Relaxed structures: SnGeO2

In SnGeO2, every Sn atom was replaced by Zn or Pb. Each began in the structure of SnGeO2, and the atoms and the lattice relaxed within its symmetry.

PbGeO2 (Cmc21), unstable to distortion according to a learned potential, relaxed in rev-vdW-DF2 (VASP):
{"group": "Cmc2_1", "cell": {"a": 4.872, "b": 5.041, "c": 10.778}, "sites": [["Ge", "4a", 0, 0.4821, 0.2242], ["O", "4a", 0, 0.1494, 0.6966], ["O", "4a", 0, 0.4028, 0.0521], ["Pb", "4a", 0, 0.0561, 0.4855]]}

PbGeO2 (Cmc21), held on the lattice of SnGeO2, relaxed in rev-vdW-DF2 (VASP):
{"group": "Cmc2_1", "cell": {"a": 4.7, "b": 4.9, "c": 11.47}, "sites": [["Ge", "4a", 0, 0.4982, 0.2216], ["O", "4a", 0, 0.1212, 0.6896], ["O", "4a", 0, 0.4203, 0.0574], ["Pb", "4a", 0, 0.0493, 0.4899]]}
